Relaxed structures: BiI

In BiI, one I atom in 12 (site 1 of 2) was replaced by Se, Br or Te. All runs used one cell of 24 atoms, in which the atoms and the lattice relaxed.

Br substituting for I (site 1 of 2) in BiI (C2/m), 1 in 12, relaxed in PBE+D3(BJ) (Quantum ESPRESSO):
24
Lattice="7.2766 6.5134 -0.2226 -7.2766 6.5134 0.2226 -3.1558 0 10.0655" pbc="T T T"
Bi 4.704 6.513 0.021
Bi -2.605 4.335 0.227
Bi -2.605 8.692 0.227
I -0.102 2.174 2.204
I -0.1 6.513 2.174
I -0.102 10.853 2.204
Bi 2.039 4.345 2.778
Bi 2.039 8.682 2.778
Bi -5.24 6.513 3.011
I 4.06 6.513 3.754
I -3.216 4.343 3.98
I -3.216 8.684 3.98
I 0.1 4.323 6.106
I 0.1 8.704 6.106
I -7.215 6.513 6.308
Bi 2.118 6.513 7.067
Bi -5.165 4.372 7.279
Bi -5.165 8.655 7.279
I -3.035 2.186 7.874
Br -3.235 6.513 7.868
I -3.035 10.841 7.874
Bi -0.57 4.365 9.817
Bi -0.57 8.661 9.817
Bi -7.853 6.513 10.051
